Relaxed structures: Ti5In2Sb

One point defect at a time was put into Ti5In2Sb: Sb-on-Ti antisite (next to 4 Sb and 8 Ti); Sb-on-Ti antisite (next to 4 In, 2 Sb and 6 Ti); Sb interstitial. The perfect cell has 32 atoms. Its lattice was held, and the atoms relaxed.

A neutral Sb-on-Ti antisite (next to 4 Sb and 8 Ti) in Ti5In2Sb (I4/mmm), 32-atom cell, relaxed in r2SCAN:
{"group": "C2/m", "cell": {"a": 11.797, "b": 11.797, "c": 8.918, "beta": 109.31}, "sites": [["In", "4i", 0.1229, 0, 0.496], ["In", "4i", 0.126, 0.5, 0.4989], ["In", "8j", 0.1252, 0.2487, 0.5009], ["Sb", "2a", 0, 0, 0], ["Sb", "4g", 0, 0.2636, 0], ["Sb", "4i", 0.2362, 0.5, 0.9995], ["Ti", "2b", 0, 0.5, 0], ["Ti", "4e", 0.25, 0.25, 0], ["Ti", "8j", 0.0649, 0.3739, 0.7568], ["Ti", "8j", 0.0684, 0.1264, 0.7677], ["Ti", "8j", 0.1845, 0.1265, 0.2326], ["Ti", "8j", 0.1867, 0.3742, 0.2427]]}

A neutral Sb-on-Ti antisite (next to 4 Sb and 8 Ti) in Ti5In2Sb (I4/mmm), 32-atom cell, relaxed in PBEsol:
{"group": "C2/m", "cell": {"a": 11.711, "b": 11.711, "c": 8.807, "beta": 109.42}, "sites": [["In", "4i", 0.1225, 0, 0.4952], ["In", "4i", 0.1262, 0.5, 0.4992], ["In", "8j", 0.1252, 0.2485, 0.5009], ["Sb", "2a", 0, 0, 0], ["Sb", "4g", 0, 0.2637, 0], ["Sb", "4i", 0.236, 0.5, 0.9993], ["Ti", "2b", 0, 0.5, 0], ["Ti", "4e", 0.25, 0.25, 0], ["Ti", "8j", 0.0646, 0.374, 0.7564], ["Ti", "8j", 0.069, 0.1265, 0.7685], ["Ti", "8j", 0.1845, 0.1268, 0.2319], ["Ti", "8j", 0.1867, 0.3744, 0.243]]}

A neutral Sb-on-Ti antisite (next to 4 In, 2 Sb and 6 Ti) in Ti5In2Sb (I4/mmm), 32-atom cell, relaxed in r2SCAN:
32
Lattice="-8.342 0 0 0 8.342 0 -2.0855 2.0855 -8.4165" pbc="T T T"
Sb -4.143 8.342 -8.35
Sb -8.37 8.354 -8.36
Ti -6.259 10.364 -8.397
Ti -8.413 2.17 -6.374
Ti -4.101 2.169 -6.374
Ti -6.26 4.181 -6.391
Sb -2.084 4.172 -6.42
Ti -8.412 6.172 -6.398
Ti -4.098 6.173 -6.389
Ti -6.263 8.332 -6.386
Ti -2.08 8.337 -6.371
In -6.261 2.078 -4.274
In -6.257 6.263 -4.266
In -8.326 8.331 -4.207
In -4.186 8.328 -4.213
In -2.079 2.018 -4.141
In -8.317 4.182 -4.111
In -4.196 4.187 -4.116
In -2.084 6.321 -4.133
Ti -8.335 2.071 -2.056
Ti -4.178 2.071 -2.116
Ti -6.257 4.211 -1.994
Ti -2.082 4.209 -2.003
Ti -8.336 6.27 -1.986
Ti -4.176 6.27 -1.978
Ti -6.257 8.303 -2.044
Ti -2.084 8.31 -1.976
Ti -8.339 0.043 -0.061
Sb -6.124 2.071 -0.145
Sb -2.224 2.09 -0.134
Ti -8.333 4.125 -0.079
Ti -4.182 4.239 -0.004

A neutral Sb-on-Ti antisite (next to 4 In, 2 Sb and 6 Ti) in Ti5In2Sb (I4/mmm), 32-atom cell, relaxed in PBEsol:
32
Lattice="-8.2812 0 0 0 8.2812 0 -2.0703 2.0703 -8.3057" pbc="T T T"
Ti -6.213 10.288 -8.288
Sb -8.308 8.293 -8.246
Sb -4.114 8.281 -8.239
Ti -8.346 2.154 -6.295
Ti -4.077 2.153 -6.295
Ti -6.215 4.15 -6.311
Sb -2.069 4.141 -6.33
Ti -8.345 6.127 -6.319
Ti -4.075 6.128 -6.312
Ti -6.217 8.272 -6.303
Ti -2.064 8.277 -6.292
In -6.216 2.062 -4.215
In -6.212 6.218 -4.21
In -4.156 8.268 -4.158
In -2.064 2.004 -4.088
In -8.254 4.151 -4.056
In -4.167 4.156 -4.064
In -2.068 6.274 -4.084
In -8.265 8.271 -4.149
Ti -4.15 2.054 -2.086
Ti -8.272 2.054 -2.024
Ti -6.21 4.186 -1.965
Ti -2.068 4.183 -1.975
Ti -8.273 6.226 -1.954
Ti -4.147 6.226 -1.951
Ti -6.209 8.237 -2.011
Ti -2.07 8.245 -1.949
Ti -8.278 0.041 -0.06
Sb -6.081 2.057 -0.14
Sb -2.206 2.075 -0.132
Ti -8.272 4.096 -0.078
Ti -4.151 4.208 -0.006

A neutral Sb interstitial in Ti5In2Sb (I4/mmm), 32-atom cell, relaxed in r2SCAN:
33
Lattice="-8.342 0 0 0 8.342 0 -2.0855 2.0855 -8.4165" pbc="T T T"
Sb -8.377 4.056 -8.396
Sb -4.12 8.314 -8.396
Ti -8.798 6.21 -6.607
Ti -6.274 8.734 -6.607
Ti -6.235 3.733 -6.497
Ti -3.796 6.172 -6.497
Ti -8.449 2.026 -6.434
Ti -4.066 2.042 -6.406
Ti -2.105 4.003 -6.406
Ti -2.09 8.386 -6.434
Sb -6.323 6.26 -5.984
In -8.321 8.258 -4.259
In -6.25 2.01 -4.228
In -2.084 2.02 -4.2
In -8.326 4.116 -4.2
In -4.165 4.102 -4.152
In -2.073 6.187 -4.228
In -4.18 8.263 -4.2
In -6.19 6.127 -3.375
Ti -8.36 1.983 -2.055
Ti -2.047 8.297 -2.055
Ti -4.159 2.003 -1.999
Ti -2.066 4.096 -1.999
Ti -8.514 6.238 -2.018
Ti -6.301 8.45 -2.018
Ti -6.275 3.884 -1.949
Ti -3.947 6.212 -1.949
Ti -4.152 4.089 -0.181
Ti -8.371 4.081 -0.134
Sb -6.298 6.235 -0.12
Ti -8.36 8.296 -0.088
Ti -4.144 8.308 -0.134
Sb -2.052 1.989 -0.032

A neutral Sb interstitial in Ti5In2Sb (I4/mmm), 32-atom cell, relaxed in PBEsol:
33
Lattice="-8.2812 0 0 0 8.2812 0 -2.0703 2.0703 -8.3057" pbc="T T T"
Sb -8.309 4.03 -8.272
Sb -4.093 8.246 -8.272
Ti -8.737 6.172 -6.532
Ti -6.235 8.674 -6.532
Ti -8.389 2.007 -6.355
Ti -6.188 3.699 -6.417
Ti -3.761 6.125 -6.417
Ti -2.069 8.326 -6.355
Ti -4.038 2.029 -6.323
Ti -2.092 3.975 -6.323
Sb -6.275 6.212 -5.895
In -6.206 1.993 -4.175
In -8.257 4.095 -4.154
In -2.056 6.143 -4.175
In -8.253 8.19 -4.21
In -4.158 8.195 -4.154
In -2.068 2.005 -4.147
In -4.144 4.081 -4.103
In -6.149 6.086 -3.296
Ti -8.303 1.967 -2.023
Ti -4.128 1.985 -1.972
Ti -2.048 4.065 -1.972
Ti -8.472 6.197 -1.983
Ti -2.03 8.24 -2.023
Ti -6.26 8.409 -1.983
Ti -6.229 3.834 -1.919
Ti -3.897 6.166 -1.919
Ti -4.123 4.06 -0.183
Ti -8.309 4.047 -0.142
Sb -6.25 6.187 -0.13
Ti -4.11 8.246 -0.142
Ti -0.02 8.238 -0.079
Sb -2.042 1.98 -0.027
